Relaxed structures: BaMgF4

In BaMgF4, every Mg atom was replaced by Ca, Zn or Cd. Each began in the structure of BaMgF4, and the atoms and the lattice relaxed within its symmetry.

BaMgF4 (Cmcm), relaxed in r2SCAN:
{"group": "Cmcm", "cell": {"a": 4.154, "b": 14.269, "c": 5.75}, "sites": [["Ba", "4c", 0, 0.3562, 0.75], ["F", "4a", 0, 0, 0], ["F", "4c", 0, 0.4154, 0.25], ["F", "8f", 0, 0.1869, 0.5114], ["Mg", "4c", 0, 0.0914, 0.75]]}

BaCaF4 (Cmcm), unstable to distortion according to a learned potential, relaxed in PBEsol:
{"group": "Cmcm", "cell": {"a": 4.371, "b": 16.974, "c": 5.985}, "sites": [["Ba", "4c", 0, 0.316, 0.75], ["Ca", "4c", 0, 0.0903, 0.75], ["F", "4a", 0, 0, 0], ["F", "4c", 0, 0.3797, 0.25], ["F", "8f", 0, 0.1909, 0.0077]]}

BaZnF4 (Cmcm), unstable to distortion according to a learned potential, relaxed in r2SCAN (doubtful: two programs disagree under PBEsol):
{"group": "Cmcm", "cell": {"a": 4.249, "b": 14.212, "c": 5.754}, "sites": [["Ba", "4c", 0, 0.3602, 0.75], ["F", "4a", 0, 0, 0], ["F", "4c", 0, 0.4161, 0.25], ["F", "8f", 0, 0.1901, 0.5019], ["Zn", "4c", 0, 0.096, 0.75]]}

BaZnF4 (Cmcm), unstable to distortion according to a learned potential, relaxed in PBEsol (doubtful: two programs disagree under PBEsol):
{"group": "Cmcm", "cell": {"a": 4.235, "b": 14.309, "c": 5.714}, "sites": [["Ba", "4c", 0, 0.3569, 0.75], ["F", "4a", 0, 0, 0], ["F", "4c", 0, 0.4129, 0.25], ["F", "8f", 0, 0.1902, 0.5003], ["Zn", "4c", 0, 0.0957, 0.75]]}

BaCdF4 (Cmcm), unstable to distortion according to a learned potential, relaxed in PBEsol:
{"group": "Cmcm", "cell": {"a": 4.39, "b": 16.654, "c": 5.91}, "sites": [["Ba", "4c", 0, 0.3216, 0.75], ["Cd", "4c", 0, 0.0927, 0.75], ["F", "4a", 0, 0, 0], ["F", "4c", 0, 0.3786, 0.25], ["F", "8f", 0, 0.1922, 0.009]]}

BaCdF4 (Cmcm), held on the lattice of BaMgF4, relaxed in r2SCAN:
{"group": "Cmcm", "cell": {"a": 4.154, "b": 14.267, "c": 5.751}, "sites": [["Ba", "4c", 0, 0.3738, 0.75], ["Cd", "4c", 0, 0.1154, 0.75], ["F", "4a", 0, 0, 0], ["F", "4c", 0, 0.428, 0.25], ["F", "8f", 0, 0.2034, 0.0402]]}

BaCdF4 (Cmcm), held on the lattice of BaMgF4, relaxed in PBEsol:
{"group": "Cmcm", "cell": {"a": 4.144, "b": 14.368, "c": 5.718}, "sites": [["Ba", "4c", 0, 0.3734, 0.75], ["Cd", "4c", 0, 0.1143, 0.75], ["F", "4a", 0, 0, 0], ["F", "4c", 0, 0.4297, 0.25], ["F", "8f", 0, 0.2023, 0.0402]]}
